Relaxed structures: TiN

In TiN, every Ti atom was replaced by Sc, Zr or Hf. Each began in the structure of TiN, and the atoms and the lattice relaxed within its symmetry.

ScN (Fm-3m), held on the lattice of TiN, relaxed in PBEsol (VASP):
{"group": "Fm-3m", "cell": {"a": 4.206}, "sites": [["N", "4b", 0, 0, 0.5], ["Sc", "4a", 0, 0, 0]]}

ScN (Fm-3m), held on the lattice of TiN, relaxed in r2SCAN (VASP):
{"group": "Fm-3m", "cell": {"a": 4.239}, "sites": [["N", "4b", 0, 0, 0.5], ["Sc", "4a", 0, 0, 0]]}

ScN (Fm-3m), held on the lattice of TiN, relaxed in PW91 (SIESTA):
{"group": "Fm-3m", "cell": {"a": 4.255}, "sites": [["N", "4b", 0, 0, 0.5], ["Sc", "4a", 0, 0, 0]]}
